Relaxed structures: Cs2KMoF6

In Cs2KMoF6, every F atom was replaced by Cl or Br. Each began in the structure of Cs2KMoF6, and the atoms and the lattice relaxed within its symmetry.

Cs2KMoF6 (Fm-3m), spin-polarized, relaxed in HSE06 (VASP):
{"group": "Fm-3m", "cell": {"a": 9.279}, "sites": [["Cs", "8c", 0.25, 0.25, 0.25], ["F", "24e", 0, 0, 0.2782], ["K", "4a", 0, 0, 0], ["Mo", "4b", 0, 0, 0.5]]}

Cs2KMoF6 (Fm-3m), spin-polarized, relaxed in PBEsol (VASP):
{"group": "Fm-3m", "cell": {"a": 9.151}, "sites": [["Cs", "8c", 0.25, 0.25, 0.25], ["F", "24e", 0, 0, 0.276], ["K", "4a", 0, 0, 0], ["Mo", "4b", 0, 0, 0.5]]}

Cs2KMoF6 (Fm-3m), spin-polarized, relaxed in optPBE-vdW (VASP):
{"group": "Fm-3m", "cell": {"a": 9.297}, "sites": [["Cs", "8c", 0.25, 0.25, 0.25], ["F", "24e", 0, 0, 0.2762], ["K", "4a", 0, 0, 0], ["Mo", "4b", 0, 0, 0.5]]}

Cs2KMoF6 (Fm-3m), spin-polarized, relaxed in r2SCAN+rVV10 (VASP):
{"group": "Fm-3m", "cell": {"a": 9.127}, "sites": [["Cs", "8c", 0.25, 0.25, 0.25], ["F", "24e", 0, 0, 0.2748], ["K", "4a", 0, 0, 0], ["Mo", "4b", 0, 0, 0.5]]}

Cs2KMoCl6 (Fm-3m), spin-polarized, relaxed in HSE06 (VASP):
{"group": "Fm-3m", "cell": {"a": 10.92}, "sites": [["Cl", "24e", 0, 0, 0.2757], ["Cs", "8c", 0.25, 0.25, 0.25], ["K", "4a", 0, 0, 0], ["Mo", "4b", 0, 0, 0.5]]}

Cs2KMoCl6 (Fm-3m), spin-polarized, relaxed in PBEsol (VASP):
{"group": "Fm-3m", "cell": {"a": 10.712}, "sites": [["Cl", "24e", 0, 0, 0.274], ["Cs", "8c", 0.25, 0.25, 0.25], ["K", "4a", 0, 0, 0], ["Mo", "4b", 0, 0, 0.5]]}

Cs2KMoCl6 (Fm-3m), spin-polarized, relaxed in r2SCAN (VASP):
{"group": "Fm-3m", "cell": {"a": 10.836}, "sites": [["Cl", "24e", 0, 0, 0.2736], ["Cs", "8c", 0.25, 0.25, 0.25], ["K", "4a", 0, 0, 0], ["Mo", "4b", 0, 0, 0.5]]}

Cs2KMoBr6 (Fm-3m), spin-polarized, relaxed in HSE06 (VASP):
{"group": "Fm-3m", "cell": {"a": 11.5}, "sites": [["Br", "24e", 0, 0, 0.2741], ["Cs", "8c", 0.25, 0.25, 0.25], ["K", "4a", 0, 0, 0], ["Mo", "4b", 0, 0, 0.5]]}

Cs2KMoBr6 (Fm-3m), spin-polarized, relaxed in PBEsol (VASP):
{"group": "Fm-3m", "cell": {"a": 11.268}, "sites": [["Br", "24e", 0, 0, 0.2722], ["Cs", "8c", 0.25, 0.25, 0.25], ["K", "4a", 0, 0, 0], ["Mo", "4b", 0, 0, 0.5]]}

Cs2KMoBr6 (Fm-3m), spin-polarized, relaxed in r2SCAN (VASP):
{"group": "Fm-3m", "cell": {"a": 11.415}, "sites": [["Br", "24e", 0, 0, 0.2719], ["Cs", "8c", 0.25, 0.25, 0.25], ["K", "4a", 0, 0, 0], ["Mo", "4b", 0, 0, 0.5]]}

Cs2KMoBr6 (Fm-3m), spin-polarized, relaxed in optPBE-vdW (VASP):
{"group": "Fm-3m", "cell": {"a": 11.458}, "sites": [["Br", "24e", 0, 0, 0.2713], ["Cs", "8c", 0.25, 0.25, 0.25], ["K", "4a", 0, 0, 0], ["Mo", "4b", 0, 0, 0.5]]}

Cs2KMoBr6 (Fm-3m), spin-polarized, relaxed in r2SCAN+rVV10 (VASP):
{"group": "Fm-3m", "cell": {"a": 11.291}, "sites": [["Br", "24e", 0, 0, 0.2703], ["Cs", "8c", 0.25, 0.25, 0.25], ["K", "4a", 0, 0, 0], ["Mo", "4b", 0, 0, 0.5]]}
